Computed properties of Cu2Cd2N (P4/mmm)

Cu2Cd2N was derived from Mn2Cd2N (P4/mmm; itself made from Mn4N by substitution) by replacing Mn by Cu.

Method
VASP relaxed the cell in PBE, with PBE PAW potentials (N, Cu, Cd), a 520 eV cutoff, Gaussian smearing of 0.1 eV. A copy was also relaxed with the machine-learned potential PET-OMat-S.

Computing times, on virtual CPUs of a shared server
Method | k-points | One run
PBE (VASP) | 7×7×7 | 2.4 min on 2 CPUs
SCAN (VASP) | 7×7×7 | 5.6 min on 6 CPUs
PET-OMat-S | n/a | under 1 s on 1 CPU
One run is the wall time to compute the 10-atom cell from scratch, at fixed geometry with those k-points, plus any analysis of its bands, orbitals and charges, which differs between methods.

A machine-learned potential finds that this structure, once disturbed, distorts and gains at least 126 meV per atom. The density of states is a broadened average over interpolated bands, and can be 20% or more from the value at the Fermi level itself.

Structure
data_Cu2Cd2N
_symmetry_space_group_name_H-M 'P4/mmm'
_symmetry_Int_Tables_number 123
_cell_length_a 3.908
_cell_length_b 3.908
_cell_length_c 5.317
_cell_angle_alpha 90
_cell_angle_beta 90
_cell_angle_gamma 90
loop_
_atom_site_label
_atom_site_fract_x
_atom_site_fract_y
_atom_site_fract_z
N1 0.5 0.5 0.5
Cu1 0 0.5 0.5
Cd1 0 0 0
Cd2 0.5 0.5 0

Properties
Method | Formation energy (eV/atom) | Volume per atom (Å³) | Bulk modulus (GPa) | Density of states within 0.4 eV of E_F (states/eV per atom)
PBE | 0.376 | 16.24 | n/a | 0.35
PET-OMat-S | 0.351 | 16.28 | 68 | n/a

It has no band gap in PBE. Local-orbital PBEsol in the program SIESTA disagrees on the volume per atom, giving 14.84 Å³.

Stability
At 0 K, PET-OMat-S finds it unstable, with imaginary vibration at the zone centre (down to 124i cm⁻¹). In PBE it is unstable against its elements.